Computed properties of CdZn2STe2 (C222)

The starting structure is that of ZnTe (P6_422), with 1/3 of the Te replaced by S and 1/3 of the Zn replaced by Cd in one ordered arrangement.

Method
The geometry is from HSE06 (our DFT code, 420 eV cutoff) under symmetry constraints. Single-point runs followed with r2SCAN+SOC (our DFT code). Values from r2SCAN (our DFT code) and the machine-learned potential MACE-MPA-0 follow a separate relaxation.

Computing times, on virtual CPUs of a shared AMD EPYC server
Method | k-points | One run
HSE06 (our DFT code) | 8×8×3 | 76 s on 4 CPUs
HSE06 (VASP) | 4×4×2 | not given
r2SCAN (our DFT code) | 10×10×4 | 1.9 min on 1 CPU
r2SCAN+SOC (our DFT code) | 10×10×4 | 2.5 min on 2 CPUs
MS-B86bl (VASP) | 10×10×4 | not given
HSE12 (VASP) | 4×4×2 | not given
MACE-MPA-0 | n/a | under 1 s on 1 CPU
One run is the wall time to compute the 6-atom cell from scratch, at fixed geometry with those k-points, plus any analysis of its bands, orbitals and charges, which differs between methods. Semilocal runs correct the energies, forces and stresses of HSE06 (VASP) and HSE12 (VASP) for a coarse k-mesh, and a single run's time leaves them out.

The formation energy's elemental references include the S8 molecule.

Structure
Orthorhombic, C222 (No. 21), with a = 4.253 Å, b = 7.225 Å, c = 9.709 Å
S 2c (0, 1/2, 1/2)
Zn 4k (1/4, 1/4, 0.639)
Cd 2b (0, 1/2, 0)
Te 4k (1/4, 1/4, 0.194)

Stability
At 0 K, PBEsol in our DFT code finds no imaginary vibration at the zone centre.

Properties
Property | Method and value
Band gap (eV) | HSE06 gives 0.66, r2SCAN gives 0.29, r2SCAN+SOC gives 0.20
Formation energy (eV/atom) | HSE06 gives −0.488, r2SCAN gives −0.471, MACE-MPA-0 gives −0.374
Volume per atom (Å³) | HSE06 gives 24.87, r2SCAN gives 24.72, MACE-MPA-0 gives 25.29
Bulk modulus (GPa) | MACE-MPA-0 gives 53
Shear modulus (GPa) | MACE-MPA-0 gives 19
Debye temperature from elasticity (K) | MACE-MPA-0 gives 207
Highest phonon at Γ (cm⁻¹) | MACE-MPA-0 gives 230

In HSE06 the gap is indirect; the valence edge is mainly Te p; the conduction edge is mainly Zn s and Te s. The hybrid HSE12 in the program VASP disagrees on the band gap, giving 0.94 eV. The force field Stillinger-Weber has no result, as it relaxes the parent to another structure.